Relaxed structures: RbFe2As2

Films of RbFe2As2 with (101) faces were cut to different thicknesses. Each has the bulk's composition, and bare surfaces. Indices refer to the conventional cell of the ordered crystal (I4/mmm). The in-plane lattice was held at the bulk's, and all atoms relaxed.

The (101) surface of RbFe2As2 (I4/mmm), 10.7 Å film, spin-polarized, relaxed in PBEsol (VASP):
15
Lattice="7.7126 -0.0005 0 -0.8849 3.5874 0 0 0 22.6343" pbc="T T F"
As 5.545 1.368 6.365
Fe 3.999 2.889 7.012
Rb 0.809 0.199 7.512
Fe 4.71 1.162 8.575
As 2.914 2.622 9.024
As 6.441 1.589 10.081
Fe 4.697 3.061 10.39
Rb 1.769 0.436 11.317
Fe 5.67 1.398 12.244
As 3.925 2.871 12.554
As -0.26 1.839 13.611
Fe 5.657 3.298 14.059
Rb 2.73 0.673 15.122
Fe 6.367 1.57 15.623
As 4.821 3.092 16.269
